Relaxed structures: TaNb2Ni2Al7

In TaNb2Ni2Al7, every Ni atom was replaced by Co or Cu. Each began in the structure of TaNb2Ni2Al7, and the atoms and the lattice relaxed within its symmetry.

TaNb2Ni2Al7 (Cm), relaxed in vdW-DF3-opt1 (Quantum ESPRESSO):
{"group": "Cm", "cell": {"a": 13.516, "b": 5.385, "c": 4.944, "beta": 94.24}, "sites": [["Al", "2a", 0.0001, 0.5, 0.005], ["Al", "2a", 0.1531, 0, 0.3703], ["Al", "2a", 0.3474, 0.5, 0.6292], ["Al", "4b", 0.1664, 0.2523, 0.8383], ["Al", "4b", 0.3332, 0.2477, 0.1585], ["Nb", "2a", 0.0004, 0, 0.0017], ["Nb", "2a", 0.1647, 0.5, 0.3432], ["Ni", "4b", 0.4989, 0.2461, 0.5016], ["Ta", "2a", 0.3373, 0, 0.6538]]}

TaNb2Co2Al7 (Cm), relaxed in PBEsol (GPAW):
{"group": "Cm", "cell": {"a": 13.464, "b": 5.393, "c": 4.897, "beta": 93.72}, "sites": [["Al", "2a", 0.0003, 0.5, 0.0067], ["Al", "2a", 0.1524, 0, 0.3701], ["Al", "2a", 0.3474, 0.5, 0.6295], ["Al", "4b", 0.1663, 0.2521, 0.8376], ["Al", "4b", 0.3334, 0.2488, 0.1592], ["Co", "4b", 0.4986, 0.2425, 0.5016], ["Nb", "2a", 0.0004, 0, 0.9998], ["Nb", "2a", 0.1635, 0.5, 0.3438], ["Ta", "2a", 0.3394, 0, 0.6531]]}

TaNb2Co2Al7 (Cm), relaxed in vdW-DF3-opt1 (Quantum ESPRESSO):
{"group": "Cm", "cell": {"a": 13.465, "b": 5.391, "c": 4.902, "beta": 93.75}, "sites": [["Al", "2a", 0.0003, 0.5, 0.0069], ["Al", "2a", 0.1514, 0, 0.3736], ["Al", "2a", 0.3483, 0.5, 0.6267], ["Al", "4b", 0.1665, 0.2524, 0.8382], ["Al", "4b", 0.3334, 0.2485, 0.1585], ["Co", "4b", 0.4982, 0.2417, 0.5016], ["Nb", "2a", 0.0006, 0, 0.9997], ["Nb", "2a", 0.1637, 0.5, 0.3437], ["Ta", "2a", 0.3395, 0, 0.6529]]}

TaNb2Cu2Al7 (Cm), relaxed in PBEsol (GPAW):
{"group": "Cm", "cell": {"a": 13.654, "b": 5.355, "c": 5.04, "beta": 96.72}, "sites": [["Al", "2a", 0.0003, 0.5, 0.0028], ["Al", "2a", 0.1557, 0, 0.3592], ["Al", "2a", 0.344, 0.5, 0.6406], ["Al", "4b", 0.1649, 0.2517, 0.8327], ["Al", "4b", 0.3351, 0.248, 0.1663], ["Cu", "4b", 0.4995, 0.2456, 0.5003], ["Nb", "2a", 0.0001, 0, 0.0001], ["Nb", "2a", 0.1683, 0.5, 0.3351], ["Ta", "2a", 0.3325, 0, 0.6637]]}

TaNb2Cu2Al7 (Cm), relaxed in vdW-DF3-opt1 (Quantum ESPRESSO):
{"group": "Cm", "cell": {"a": 13.659, "b": 5.351, "c": 5.047, "beta": 96.86}, "sites": [["Al", "2a", 0.0002, 0.5, 0.002], ["Al", "2a", 0.1551, 0, 0.362], ["Al", "2a", 0.3447, 0.5, 0.6385], ["Al", "4b", 0.165, 0.2518, 0.8329], ["Al", "4b", 0.3352, 0.2477, 0.1661], ["Cu", "4b", 0.4993, 0.2452, 0.5004], ["Nb", "2a", 0.0002, 0, 0.0002], ["Nb", "2a", 0.1684, 0.5, 0.3348], ["Ta", "2a", 0.3324, 0, 0.6637]]}
